Relaxed structures: In2PSb

In In2PSb, one Sb atom in 8 was replaced by Si, As or Sn. All runs used one cell of 32 atoms, in which the atoms and the lattice relaxed.

Si substituting for Sb in In2PSb (P-4m2), 1 in 8, relaxed in PBEsol (VASP):
{"group": "I-42m", "cell": {"a": 12.307, "c": 12.371}, "sites": [["In", "8i", 0.1158, 0.1158, 0.8723], ["In", "8i", 0.1255, 0.1255, 0.3604], ["In", "16j", 0.125, 0.3732, 0.639], ["P", "16j", 0.0008, 0.2482, 0.753], ["Sb", "2b", 0, 0, 0.5], ["Sb", "4c", 0, 0.5, 0], ["Sb", "8i", 0.2488, 0.2488, 0.9985], ["Si", "2a", 0, 0, 0]]}

As substituting for Sb in In2PSb (P-4m2), 1 in 8, relaxed in PBEsol (VASP):
{"group": "I-42m", "cell": {"a": 12.323, "c": 12.387}, "sites": [["As", "2a", 0, 0, 0], ["In", "8i", 0.1196, 0.1196, 0.8696], ["In", "8i", 0.1255, 0.1255, 0.3617], ["In", "16j", 0.1244, 0.3734, 0.6387], ["P", "16j", 0.0002, 0.2481, 0.2473], ["Sb", "2b", 0, 0, 0.5], ["Sb", "4c", 0, 0.5, 0], ["Sb", "8i", 0.2491, 0.2491, 0.9999]]}

Sn substituting for Sb in In2PSb (P-4m2), 1 in 8, relaxed in PBEsol (VASP):
{"group": "I-42m", "cell": {"a": 12.362, "c": 12.475}, "sites": [["In", "8i", 0.1222, 0.1222, 0.8617], ["In", "8i", 0.1255, 0.1255, 0.3623], ["In", "16j", 0.1244, 0.3743, 0.1374], ["P", "16j", 0.0004, 0.2505, 0.749], ["Sb", "2b", 0, 0, 0.5], ["Sb", "4c", 0, 0.5, 0], ["Sb", "8i", 0.2487, 0.2487, 0.9994], ["Sn", "2a", 0, 0, 0]]}
